Relaxed structures: Al2SbBi

Films of Al2SbBi with (110) faces were cut to different thicknesses. Each has the bulk's composition, and bare surfaces. The in-plane lattice was held at the bulk's, and all atoms relaxed.

Al2SbBi (I-42d), relaxed in HSE06:
{"group": "I-42d", "cell": {"a": 6.259, "c": 12.511}, "sites": [["Al", "8d", 0.2412, 0.75, 0.625], ["Bi", "4a", 0, 0, 0], ["Sb", "4b", 0, 0, 0.5]]}

Al2SbBi (I-42d), relaxed in r2SCAN+rVV10:
{"group": "I-42d", "cell": {"a": 6.248, "c": 12.487}, "sites": [["Al", "8d", 0.2409, 0.75, 0.625], ["Bi", "4a", 0, 0, 0], ["Sb", "4b", 0, 0, 0.5]]}

The (110) surface of Al2SbBi (I-42d), 4.4 Å film, relaxed in HSE06:
8
Lattice="7.6627 -0.0004 0 -2.5495 7.2261 0 0 0 15.2938" pbc="T T F"
Bi 2.359 3.759 6.156
Sb 7.453 0.142 6.333
Al 0.201 2.559 7.36
Al 2.766 6.185 7.382
Al 4.041 2.572 7.912
Al -1.074 6.172 7.934
Sb 6.178 3.755 8.961
Bi 3.634 0.146 9.137

The (110) surface of Al2SbBi (I-42d), 4.4 Å film, relaxed in PBEsol:
8
Lattice="7.6533 0 0 -2.546 7.2174 0 0 0 15.2938" pbc="T T F"
Bi 2.347 3.763 6.152
Sb 7.436 0.146 6.326
Al 0.208 2.55 7.38
Al 2.772 6.172 7.405
Al 4.045 2.563 7.889
Al -1.065 6.159 7.914
Sb 6.163 3.755 8.968
Bi 3.621 0.154 9.142

The (110) surface of Al2SbBi (I-42d), 4.4 Å film, relaxed in r2SCAN:
8
Lattice="7.6762 -0.0002 0 -2.5539 7.2389 0 0 0 15.2938" pbc="T T F"
Bi 2.364 3.765 6.16
Sb 7.467 0.142 6.338
Al 0.201 2.563 7.358
Al 2.771 6.197 7.38
Al 4.048 2.577 7.914
Al -1.076 6.183 7.936
Sb 6.19 3.762 8.956
Bi 3.641 0.146 9.134

The (110) surface of Al2SbBi (I-42d), 4.4 Å film, relaxed in r2SCAN+rVV10:
8
Lattice="7.6488 -0.0002 0 -2.5448 7.213 0 0 0 15.2938" pbc="T T F"
Bi 2.355 3.752 6.154
Sb 7.439 0.142 6.33
Al 0.201 2.554 7.362
Al 2.762 6.173 7.382
Al 4.034 2.567 7.911
Al -1.072 6.161 7.932
Sb 6.167 3.749 8.964
Bi 3.627 0.146 9.14

The (110) surface of Al2SbBi (I-42d), 8.8 Å film, relaxed in HSE06:
16
Lattice="7.6627 -0.0004 0 -2.5495 7.2261 0 0 0 19.7146" pbc="T T F"
Bi 2.601 3.57 6.211
Sb 0.006 0.003 6.265
Al 0.258 2.498 7.149
Al 2.85 6.142 7.113
Al -1.445 6.397 8.559
Al 3.689 2.864 8.653
Sb 6.249 3.713 8.817
Bi 3.687 0.103 8.85
Bi 7.518 0.102 10.865
Sb 2.418 3.713 10.898
Al -0.142 2.864 11.061
Al 2.387 6.397 11.155
Al 4.09 2.498 12.565
Al -0.981 6.142 12.602
Sb 3.837 0.003 13.45
Bi -1.23 3.57 13.504

The (110) surface of Al2SbBi (I-42d), 8.8 Å film, relaxed in PBEsol:
16
Lattice="7.6533 0 0 -2.546 7.2174 0 0 0 19.7146" pbc="T T F"
Sb 0.003 0.004 6.244
Bi 2.602 3.563 6.219
Al 0.274 2.478 7.187
Al 2.866 6.126 7.155
Al -1.456 6.395 8.541
Al 3.678 2.872 8.663
Sb 6.236 3.716 8.817
Bi 3.674 0.108 8.869
Bi 7.5 0.108 10.845
Sb 2.409 3.716 10.898
Al -0.149 2.872 11.052
Al 2.371 6.395 11.174
Al 4.1 2.478 12.528
Al -0.96 6.126 12.56
Sb 3.829 0.004 13.47
Bi -1.225 3.563 13.496

The (110) surface of Al2SbBi (I-42d), 8.8 Å film, relaxed in r2SCAN:
16
Lattice="7.6762 -0.0002 0 -2.5539 7.2389 0 0 0 19.7146" pbc="T T F"
Bi 2.607 3.573 6.209
Sb 0.008 0.003 6.262
Al 0.253 2.506 7.13
Al 2.853 6.156 7.089
Al -1.447 6.408 8.561
Al 3.695 2.87 8.659
Bi 3.698 0.101 8.837
Sb 6.261 3.719 8.805
Bi 7.536 0.101 10.878
Sb 2.423 3.719 10.91
Al -0.143 2.87 11.055
Al 2.391 6.408 11.153
Al 4.091 2.506 12.584
Al -0.985 6.156 12.626
Sb 3.846 0.003 13.453
Bi -1.231 3.573 13.506

The (110) surface of Al2SbBi (I-42d), 8.8 Å film, relaxed in r2SCAN+rVV10:
16
Lattice="7.6488 -0.0002 0 -2.5448 7.213 0 0 0 19.7146" pbc="T T F"
Bi 2.603 3.558 6.209
Sb 0.009 0.001 6.258
Al 0.253 2.496 7.134
Al 2.842 6.134 7.096
Al -1.445 6.387 8.558
Al 3.68 2.861 8.659
Bi 3.682 0.101 8.846
Sb 6.239 3.707 8.81
Bi 7.507 0.101 10.869
Sb 2.414 3.707 10.905
Al -0.144 2.861 11.055
Al 2.38 6.387 11.157
Al 4.078 2.496 12.58
Al -0.982 6.134 12.619
Sb 3.834 0.001 13.457
Bi -1.221 3.558 13.506

The (110) surface of Al2SbBi (I-42d), 13.3 Å film, relaxed in HSE06:
24
Lattice="7.6627 -0.0004 0 -2.5495 7.2261 0 0 0 24.1354" pbc="T T F"
Bi 2.646 3.54 6.21
Sb -2.494 7.191 6.297
Al 0.297 2.475 7.127
Al 2.887 6.111 7.102
Al -1.4 6.362 8.596
Al 3.729 2.839 8.659
Bi 3.718 0.088 8.816
Sb 6.281 3.684 8.781
Bi 7.592 0.047 10.908
Sb 2.479 3.671 10.9
Al -0.063 2.8 10.962
Al 2.454 6.352 11.059
Al 3.729 2.739 13.077
Sb 3.753 0.058 13.236
Bi 6.318 3.66 13.227
Al -1.338 6.413 13.173
Bi 2.443 3.701 15.32
Sb 7.556 0.071 15.354
Al -0.125 2.749 15.54
Al 2.454 6.452 15.477
Al 4.162 2.498 17.033
Al -0.978 6.088 17.008
Sb -1.219 3.578 17.838
Bi 1.371 7.154 17.925

The (110) surface of Al2SbBi (I-42d), 13.3 Å film, relaxed in PBEsol:
24
Lattice="7.6533 0 0 -2.546 7.2174 0 0 0 24.1354" pbc="T T F"
Bi 2.645 3.534 6.215
Sb -2.488 7.181 6.292
Al 2.901 6.093 7.144
Al 0.314 2.457 7.17
Al -1.404 6.356 8.589
Al 3.719 2.845 8.66
Bi 3.707 0.094 8.829
Sb 6.268 3.684 8.789
Bi 7.581 0.047 10.901
Sb 2.471 3.671 10.894
Al -0.066 2.801 10.963
Al 2.446 6.346 11.07
Al 3.719 2.738 13.066
Sb 3.744 0.062 13.242
Bi 6.308 3.656 13.234
Al -1.339 6.409 13.172
Sb 7.541 0.075 15.347
Bi 2.434 3.703 15.306
Al -0.131 2.748 15.546
Al 2.446 6.454 15.475
Al 4.174 2.484 16.992
Al -0.96 6.066 16.966
Sb -1.215 3.572 17.843
Bi 1.372 7.142 17.921

The (110) surface of Al2SbBi (I-42d), 13.3 Å film, relaxed in r2SCAN:
24
Lattice="7.6762 -0.0002 0 -2.5539 7.2389 0 0 0 24.1354" pbc="T T F"
Bi 2.652 3.544 6.203
Sb -2.498 7.205 6.29
Al 0.294 2.482 7.106
Al 2.89 6.124 7.079
Al -1.402 6.373 8.593
Al 3.737 2.844 8.658
Bi 3.727 0.086 8.802
Sb 6.294 3.691 8.767
Bi 7.606 0.047 10.911
Sb 2.483 3.677 10.901
Al -0.063 2.806 10.954
Al 2.457 6.363 11.055
Al 3.734 2.743 13.08
Sb 3.76 0.058 13.234
Bi 6.329 3.667 13.225
Al -1.34 6.426 13.181
Bi 2.45 3.705 15.333
Sb 7.571 0.071 15.368
Al -0.125 2.754 15.543
Al 2.46 6.463 15.477
Al -0.983 6.102 17.029
Al 4.167 2.504 17.057
Sb -1.221 3.586 17.845
Bi 1.375 7.164 17.933

The (110) surface of Al2SbBi (I-42d), 13.3 Å film, relaxed in r2SCAN+rVV10:
24
Lattice="7.6488 -0.0002 0 -2.5448 7.213 0 0 0 24.1354" pbc="T T F"
Bi 2.647 3.529 6.209
Sb -2.485 7.176 6.295
Al 0.294 2.473 7.118
Al 2.879 6.102 7.092
Al -1.399 6.351 8.598
Al 3.721 2.836 8.664
Bi 3.713 0.087 8.817
Sb 6.271 3.677 8.78
Bi 7.578 0.047 10.911
Sb 2.473 3.665 10.901
Al -0.064 2.797 10.961
Al 2.448 6.341 11.063
Al 3.721 2.735 13.072
Sb 3.745 0.058 13.234
Bi 6.306 3.653 13.225
Al -1.337 6.403 13.174
Bi 2.44 3.693 15.318
Sb 7.543 0.071 15.356
Al -0.127 2.745 15.537
Al 2.449 6.442 15.471
Al 4.152 2.495 17.044
Al -0.978 6.079 17.018
Sb -1.213 3.569 17.84
Bi 1.375 7.136 17.927

The (110) surface of Al2SbBi (I-42d), 17.7 Å film, relaxed in HSE06:
32
Lattice="7.6627 -0.0004 0 -2.5495 7.2261 0 0 0 28.5562" pbc="T T F"
Bi 2.67 3.521 6.22
Sb -2.472 7.177 6.293
Al 0.315 2.46 7.124
Al 2.908 6.097 7.092
Al -1.384 6.351 8.597
Al 3.748 2.825 8.673
Bi 3.736 0.073 8.799
Sb 6.301 3.672 8.778
Bi 7.614 0.032 10.913
Sb 2.501 3.654 10.92
Al -0.041 2.783 10.953
Al 2.476 6.337 11.034
Al 3.752 2.719 13.101
Sb 3.768 0.044 13.2
Bi 6.326 3.658 13.201
Al -1.313 6.401 13.181
Sb 7.6 0.044 15.356
Bi 2.495 3.658 15.355
Al 2.518 6.401 15.375
Al -0.079 2.719 15.455
Al -1.355 6.337 17.522
Bi 3.783 0.032 17.643
Al 3.791 2.783 17.603
Sb 6.332 3.654 17.636
Bi 7.567 0.073 19.757
Sb 2.469 3.672 19.778
Al -0.083 2.825 19.883
Al 2.447 6.351 19.959
Al 4.146 2.46 21.432
Al -0.923 6.098 21.464
Bi -1.161 3.521 22.337
Sb 1.359 7.177 22.263

The (110) surface of Al2SbBi (I-42d), 17.7 Å film, relaxed in PBEsol:
32
Lattice="7.6533 0 0 -2.546 7.2174 0 0 0 28.5562" pbc="T T F"
Bi 2.671 3.512 6.231
Sb -2.466 7.166 6.287
Al 2.924 6.079 7.136
Al 0.331 2.441 7.168
Al -1.39 6.346 8.591
Al 3.739 2.831 8.684
Bi 3.724 0.079 8.814
Sb 6.288 3.672 8.787
Bi 7.602 0.033 10.908
Sb 2.495 3.653 10.924
Al -0.042 2.784 10.955
Al 2.469 6.331 11.047
Al 3.747 2.714 13.096
Sb 3.761 0.046 13.21
Bi 6.318 3.655 13.207
Al -1.312 6.397 13.176
Sb 7.588 0.046 15.346
Bi 2.492 3.655 15.35
Al 2.514 6.397 15.38
Al -0.08 2.714 15.46
Al -1.358 6.331 17.509
Bi 3.776 0.033 17.649
Al 3.785 2.784 17.601
Sb 6.322 3.653 17.632
Bi 7.551 0.079 19.742
Sb 2.461 3.672 19.769
Al -0.088 2.831 19.872
Al 2.437 6.346 19.966
Al 4.157 2.441 21.388
Al -0.903 6.079 21.42
Bi -1.156 3.512 22.325
Sb 1.361 7.166 22.269

The (110) surface of Al2SbBi (I-42d), 17.7 Å film, relaxed in r2SCAN:
32
Lattice="7.6762 -0.0002 0 -2.5539 7.2389 0 0 0 28.5562" pbc="T T F"
Bi 2.676 3.525 6.208
Sb -2.476 7.191 6.281
Al 0.312 2.467 7.1
Al 2.912 6.11 7.065
Al -1.386 6.362 8.588
Al 3.756 2.83 8.669
Bi 3.745 0.071 8.783
Sb 6.314 3.678 8.762
Bi 7.628 0.032 10.911
Al -0.04 2.789 10.943
Sb 2.505 3.661 10.917
Al 2.48 6.348 11.028
Al 3.757 2.723 13.1
Sb 3.775 0.045 13.196
Bi 6.337 3.665 13.197
Al -1.315 6.414 13.183
Sb 7.613 0.045 15.36
Bi 2.498 3.665 15.36
Al 2.523 6.414 15.373
Al -0.081 2.723 15.456
Al -1.358 6.348 17.528
Bi 3.79 0.032 17.645
Al 3.798 2.789 17.613
Sb 6.343 3.661 17.639
Bi 7.583 0.071 19.774
Sb 2.475 3.678 19.795
Al -0.082 2.83 19.887
Al 2.452 6.361 19.968
Al 4.15 2.467 21.456
Al -0.926 6.11 21.491
Bi -1.162 3.525 22.348
Sb 1.362 7.19 22.275

The (110) surface of Al2SbBi (I-42d), 17.7 Å film, relaxed in r2SCAN+rVV10:
32
Lattice="7.6488 -0.0002 0 -2.5448 7.213 0 0 0 28.5562" pbc="T T F"
Bi 2.671 3.509 6.223
Sb -2.463 7.162 6.293
Al 0.312 2.457 7.119
Al 2.901 6.088 7.086
Al -1.383 6.34 8.602
Al 3.74 2.821 8.684
Bi 3.731 0.072 8.805
Sb 6.291 3.665 8.781
Bi 7.601 0.032 10.918
Sb 2.496 3.648 10.927
Al -0.041 2.78 10.957
Al 2.471 6.326 11.043
Al 3.744 2.714 13.102
Sb 3.76 0.045 13.203
Bi 6.313 3.653 13.203
Al -1.311 6.391 13.183
Sb 7.585 0.045 15.353
Bi 2.489 3.653 15.353
Al 2.513 6.391 15.373
Al -0.081 2.714 15.454
Al -1.354 6.326 17.513
Bi 3.776 0.032 17.638
Al 3.783 2.78 17.6
Sb 6.32 3.648 17.629
Bi 7.555 0.072 19.752
Sb 2.466 3.665 19.775
Al -0.084 2.821 19.872
Al 2.441 6.34 19.955
Al 4.136 2.457 21.437
Al -0.923 6.088 21.47
Bi -1.153 3.509 22.333
Sb 1.361 7.161 22.263
